Relaxed structures: SiC

The amount of Mo in SiC was varied, by putting it in place of one Si atom (site 1 of 3) in cells of 48 and 12 atoms. In each cell the atoms and the lattice relaxed.

SiC (P63mc), relaxed in SG4 (VASP):
{"group": "P6_3mc", "cell": {"a": 3.071, "c": 15.069}, "sites": [["C", "2a", 0, 0, 0.3744], ["C", "2b", "1/3", "2/3", 0.0415], ["C", "2b", "1/3", "2/3", 0.708], ["Si", "2a", 0, 0, 0.4997], ["Si", "2b", "1/3", "2/3", 0.1665], ["Si", "2b", "1/3", "2/3", 0.833]]}

SiC (P63mc), relaxed in HISS (our DFT code):
{"group": "P6_3mc", "cell": {"a": 3.059, "c": 15.008}, "sites": [["C", "2a", 0, 0, 0.3744], ["C", "2b", "1/3", "2/3", 0.0415], ["C", "2b", "1/3", "2/3", 0.708], ["Si", "2a", 0, 0, 0.4997], ["Si", "2b", "1/3", "2/3", 0.1665], ["Si", "2b", "1/3", "2/3", 0.833]]}

Mo substituting for Si (site 1 of 3) in SiC (P63mc), 4.17% Mo, spin-polarized, relaxed in r2SCAN (our DFT code):
{"group": "P3m1", "cell": {"a": 6.186, "c": 15.197}, "sites": [["C", "1a", 0, 0, 0.3746], ["C", "1a", 0, 0, 0.8628], ["C", "1b", "1/3", "2/3", 0.2122], ["C", "1b", "1/3", "2/3", 0.54], ["C", "1c", "2/3", "1/3", 0.0415], ["C", "1c", "2/3", "1/3", 0.7079], ["C", "3d", 0.0008, 0.5004, 0.8741], ["C", "3d", 0.168, 0.3359, 0.7058], ["C", "3d", 0.1756, 0.3512, 0.0456], ["C", "3d", 0.3335, 0.1668, 0.5414], ["C", "3d", 0.3339, 0.1669, 0.2089], ["C", "3d", 0.5004, 0.0008, 0.3751], ["Mo", "1a", 0, 0, 0.9976], ["Si", "1a", 0, 0, 0.4999], ["Si", "1b", "1/3", "2/3", 0.3354], ["Si", "1b", "1/3", "2/3", 0.6639], ["Si", "1c", "2/3", "1/3", 0.1669], ["Si", "1c", "2/3", "1/3", 0.8328], ["Si", "3d", 0.0005, 0.5003, 0.9998], ["Si", "3d", 0.1678, 0.3357, 0.8302], ["Si", "3d", 0.168, 0.336, 0.1693], ["Si", "3d", 0.3335, 0.1668, 0.6659], ["Si", "3d", 0.3339, 0.1669, 0.3337], ["Si", "3d", 0.5003, 0.0006, 0.4997]]}

Mo substituting for Si (site 1 of 3) in SiC (P63mc), 4.17% Mo, spin-polarized, relaxed in PBEsol (our DFT code):
{"group": "P3m1", "cell": {"a": 6.181, "c": 15.191}, "sites": [["C", "1a", 0, 0, 0.3746], ["C", "1a", 0, 0, 0.8634], ["C", "1b", "1/3", "2/3", 0.2117], ["C", "1b", "1/3", "2/3", 0.5401], ["C", "1c", "2/3", "1/3", 0.0416], ["C", "1c", "2/3", "1/3", 0.7079], ["C", "3d", 0.0007, 0.5003, 0.8742], ["C", "3d", 0.1679, 0.3358, 0.706], ["C", "3d", 0.174, 0.348, 0.0454], ["C", "3d", 0.3334, 0.1667, 0.5415], ["C", "3d", 0.3341, 0.167, 0.209], ["C", "3d", 0.5003, 0.0007, 0.3752], ["Mo", "1a", 0, 0, 0.9966], ["Si", "1a", 0, 0, 0.4999], ["Si", "1b", "1/3", "2/3", 0.3354], ["Si", "1b", "1/3", "2/3", 0.6641], ["Si", "1c", "2/3", "1/3", 0.1671], ["Si", "1c", "2/3", "1/3", 0.8326], ["Si", "3d", 0.1675, 0.335, 0.1694], ["Si", "3d", 0.1681, 0.3363, 0.8304], ["Si", "3d", 0.3335, 0.1667, 0.666], ["Si", "3d", 0.334, 0.167, 0.3338], ["Si", "3d", 0.5003, 0.0006, 0.4998], ["Si", "3d", 0.5004, 0.0008, 0.9995]]}

Mo substituting for Si (site 1 of 3) in SiC (P63mc), 4.17% Mo, spin-polarized, relaxed in r2SCAN+rVV10 (our DFT code):
{"group": "P3m1", "cell": {"a": 6.18, "c": 15.182}, "sites": [["C", "1a", 0, 0, 0.3746], ["C", "1a", 0, 0, 0.8628], ["C", "1b", "1/3", "2/3", 0.2122], ["C", "1b", "1/3", "2/3", 0.54], ["C", "1c", "2/3", "1/3", 0.0415], ["C", "1c", "2/3", "1/3", 0.7079], ["C", "3d", 0.0008, 0.5004, 0.8741], ["C", "3d", 0.168, 0.3359, 0.7058], ["C", "3d", 0.1756, 0.3512, 0.0456], ["C", "3d", 0.3335, 0.1668, 0.5414], ["C", "3d", 0.3339, 0.1669, 0.2089], ["C", "3d", 0.5004, 0.0008, 0.3751], ["Mo", "1a", 0, 0, 0.9976], ["Si", "1a", 0, 0, 0.4999], ["Si", "1b", "1/3", "2/3", 0.3354], ["Si", "1b", "1/3", "2/3", 0.6639], ["Si", "1c", "2/3", "1/3", 0.1669], ["Si", "1c", "2/3", "1/3", 0.8328], ["Si", "3d", 0.0004, 0.5002, 0.9998], ["Si", "3d", 0.1678, 0.3357, 0.8302], ["Si", "3d", 0.168, 0.3359, 0.1693], ["Si", "3d", 0.3335, 0.1668, 0.6659], ["Si", "3d", 0.3339, 0.1669, 0.3337], ["Si", "3d", 0.5003, 0.0006, 0.4997]]}

Mo substituting for Si (site 1 of 3) in SiC (P63mc), 4.17% Mo, spin-polarized, relaxed in HSE06 (our DFT code):
{"group": "P3m1", "cell": {"a": 6.176, "c": 15.168}, "sites": [["C", "1a", 0, 0, 0.3746], ["C", "1a", 0, 0, 0.8631], ["C", "1b", "1/3", "2/3", 0.2122], ["C", "1b", "1/3", "2/3", 0.54], ["C", "1c", "2/3", "1/3", 0.0415], ["C", "1c", "2/3", "1/3", 0.7079], ["C", "3d", 0.0008, 0.5004, 0.8741], ["C", "3d", 0.168, 0.3359, 0.7058], ["C", "3d", 0.1753, 0.3505, 0.0454], ["C", "3d", 0.3335, 0.1668, 0.5414], ["C", "3d", 0.3339, 0.1669, 0.2089], ["C", "3d", 0.5004, 0.0008, 0.3751], ["Mo", "1a", 0, 0, 0.9978], ["Si", "1a", 0, 0, 0.4998], ["Si", "1b", "1/3", "2/3", 0.3354], ["Si", "1b", "1/3", "2/3", 0.6639], ["Si", "1c", "2/3", "1/3", 0.1669], ["Si", "1c", "2/3", "1/3", 0.8329], ["Si", "3d", 0.0006, 0.5003, 0.9998], ["Si", "3d", 0.1679, 0.3357, 0.8302], ["Si", "3d", 0.168, 0.336, 0.1693], ["Si", "3d", 0.3335, 0.1668, 0.6659], ["Si", "3d", 0.3339, 0.1669, 0.3338], ["Si", "3d", 0.5003, 0.0006, 0.4997]]}

Mo substituting for Si (site 1 of 3) in SiC (P63mc), 4.17% Mo, spin-polarized, relaxed in HISS (our DFT code):
{"group": "P3m1", "cell": {"a": 6.148, "c": 15.1}, "sites": [["C", "1a", 0, 0, 0.3747], ["C", "1a", 0, 0, 0.8628], ["C", "1b", "1/3", "2/3", 0.2123], ["C", "1b", "1/3", "2/3", 0.5399], ["C", "1c", "2/3", "1/3", 0.0415], ["C", "1c", "2/3", "1/3", 0.7079], ["C", "3d", 0.0009, 0.5004, 0.8741], ["C", "3d", 0.168, 0.336, 0.7057], ["C", "3d", 0.1756, 0.3512, 0.0456], ["C", "3d", 0.3335, 0.1668, 0.5413], ["C", "3d", 0.3338, 0.1669, 0.209], ["C", "3d", 0.5004, 0.0008, 0.3751], ["Mo", "1a", 0, 0, 0.9979], ["Si", "1a", 0, 0, 0.4998], ["Si", "1b", "1/3", "2/3", 0.3355], ["Si", "1b", "1/3", "2/3", 0.6638], ["Si", "1c", "2/3", "1/3", 0.1669], ["Si", "1c", "2/3", "1/3", 0.8329], ["Si", "3d", 0.001, 0.5005, 0], ["Si", "3d", 0.1679, 0.3357, 0.8301], ["Si", "3d", 0.1682, 0.3363, 0.1694], ["Si", "3d", 0.3336, 0.1668, 0.6659], ["Si", "3d", 0.3338, 0.1669, 0.3338], ["Si", "3d", 0.5003, 0.0006, 0.4997]]}

Mo substituting for Si (site 1 of 3) in SiC (P63mc), 16.7% Mo, relaxed in r2SCAN (our DFT code):
12
Lattice="3.0888 0 0 -1.5444 2.675 0 0 0 15.6189" pbc="T T T"
C 0 1.783 0.877
Si 0 1.783 2.773
C 1.544 0.892 3.386
Si 1.544 0.892 5.285
C 0 0 5.898
Si 0 0 7.802
C 1.544 0.892 8.422
Si 1.544 0.892 10.321
C 0 1.783 10.934
Si 0 1.783 12.844
C 0 0 13.451
Mo 0 0 15.566

Mo substituting for Si (site 1 of 3) in SiC (P63mc), 16.7% Mo, relaxed in PBEsol (our DFT code):
12
Lattice="3.0839 0 0 -1.542 2.6707 0 0 0 15.6044" pbc="T T T"
C 0 1.78 0.868
Si 0 1.78 2.765
C 1.542 0.89 3.38
Si 1.542 0.89 5.278
C 0 0 5.892
Si 0 0 7.795
C 1.542 0.89 8.416
Si 1.542 0.89 10.314
C 0 1.78 10.929
Si 0 1.78 12.837
C 0 0 13.45
Mo 0 0 15.544

Mo substituting for Si (site 1 of 3) in SiC (P63mc), 16.7% Mo, relaxed in SG4 (VASP):
12
Lattice="3.0767 0 0 -1.5383 2.6645 0 0 0 15.569" pbc="T T T"
C 0 1.776 0.87
Si 0 1.776 2.762
C 1.538 0.888 3.374
Si 1.538 0.888 5.267
C 0 0 5.879
Si 0 0 7.777
C 1.538 0.888 8.397
Si 1.538 0.888 10.29
C 0 1.776 10.903
Si 0 1.776 12.806
C 0 0 13.417
Mo 0 0 15.507

Mo substituting for Si (site 1 of 3) in SiC (P63mc), 16.7% Mo, relaxed in r2SCAN+rVV10 (our DFT code):
12
Lattice="3.0852 0 0 -1.5426 2.6719 0 0 0 15.603" pbc="T T T"
C 0 1.781 0.876
Si 0 1.781 2.769
C 1.543 0.891 3.383
Si 1.543 0.891 5.279
C 0 0 5.892
Si 0 0 7.794
C 1.543 0.891 8.414
Si 1.543 0.891 10.311
C 0 1.781 10.924
Si 0 1.781 12.831
C 0 0 13.438
Mo 0 0 15.549

Mo substituting for Si (site 1 of 3) in SiC (P63mc), 16.7% Mo, relaxed in HSE06 (VASP):
12
Lattice="3.0799 0 0 -1.5399 2.6672 0 0 0 15.5654" pbc="T T T"
C 0 1.778 0.862
Si 0 1.778 2.761
C 1.54 0.889 3.37
Si 1.54 0.889 5.266
C 0 0 5.876
Si 0 0 7.776
C 1.54 0.889 8.394
Si 1.54 0.889 10.289
C 0 1.778 10.9
Si 0 1.778 12.806
C 0 0 13.413
Mo 0 0 15.512
